Relaxed structures: Mg4SnGeSi2N8

A uniaxial stress strained Mg4SnGeSi2N8 along [100]. Positive strain is tensile. Indices refer to the conventional cell of the ordered crystal (P1). The atoms and the rest of the lattice relaxed, so that the only stress is the imposed one.

Mg4SnGeSi2N8 (P1), +0.75% uniaxial strain along [100], relaxed in PBE (VASP):
16
Lattice="0.0011 5.5373 -0.0009 5.2036 0.0001 -0.0001 -0.0094 -0.0262 -6.6517" pbc="T T T"
N 0.714 5.131 -5.797
Mg 0.044 3.198 -5.744
Ge 2.575 5.094 -5.75
N 3.1 3.259 -5.595
N 3.132 0.639 -4.285
Mg 0.028 0.499 -4.121
Si 2.624 2.338 -4.133
N 0.853 2.413 -3.93
N 3.455 3.023 -2.724
Si 0.027 3.16 -2.557
Mg 2.641 4.994 -2.586
N 0.536 4.838 -2.529
N 0.513 2.421 -1.019
Sn 0.009 0.412 -0.877
Mg 2.65 2.363 -0.843
N 3.134 0.309 -0.733

Mg4SnGeSi2N8 (P1), +1.5% uniaxial strain along [100], relaxed in PBE (VASP):
16
Lattice="0.0012 5.5311 -0.0018 5.2423 0.0002 -0.0002 -0.0094 -0.025 -6.6382" pbc="T T T"
N 0.727 5.127 -5.786
Mg 0.039 3.197 -5.731
Ge 2.591 5.09 -5.741
N 3.125 3.258 -5.585
N 3.158 0.638 -4.277
Mg 0.023 0.499 -4.113
Si 2.645 2.337 -4.125
N 0.867 2.41 -3.922
N 3.488 3.021 -2.719
Si 0.029 3.157 -2.552
Mg 2.653 4.989 -2.581
N 0.543 4.833 -2.524
N 0.519 2.417 -1.016
Sn 0 0.411 -0.873
Mg 2.662 2.358 -0.843
N 3.163 0.309 -0.733

Mg4SnGeSi2N8 (P1), +2.25% uniaxial strain along [100], relaxed in PBE (VASP):
16
Lattice="0.0013 5.5252 -0.0027 5.2811 0.0003 -0.0003 -0.0093 -0.0239 -6.6252" pbc="T T T"
N 0.739 5.123 -5.776
Mg 0.035 3.197 -5.72
Ge 2.606 5.086 -5.732
N 3.149 3.256 -5.576
N 3.183 0.638 -4.269
Mg 0.018 0.5 -4.105
Si 2.665 2.335 -4.117
N 0.881 2.407 -3.914
N 3.521 3.019 -2.714
Mg 2.666 4.984 -2.576
Si 0.03 3.154 -2.548
N 0.549 4.828 -2.519
N 0.525 2.412 -1.013
Sn 5.273 0.41 -0.869
Mg 2.675 2.354 -0.843
N 3.191 0.309 -0.733

Mg4SnGeSi2N8 (P1), +2.25% uniaxial strain along [100], other dimensions held, relaxed in PBE (VASP):
16
Lattice="0.001 5.5439 0 5.2811 0 0 -0.0097 -0.0273 -6.666" pbc="T T T"
Mg 0.038 3.205 -5.755
N 0.737 5.14 -5.81
Ge 2.607 5.102 -5.763
N 3.146 3.265 -5.605
N 3.18 0.639 -4.296
Mg 0.021 0.498 -4.131
Si 2.665 2.342 -4.141
N 0.878 2.416 -3.935
N 3.519 3.025 -2.733
Si 0.029 3.162 -2.563
Mg 2.669 5 -2.588
N 0.545 4.842 -2.53
N 0.522 2.418 -1.023
Sn 5.277 0.409 -0.875
Mg 2.678 2.361 -0.847
N 3.191 0.307 -0.733
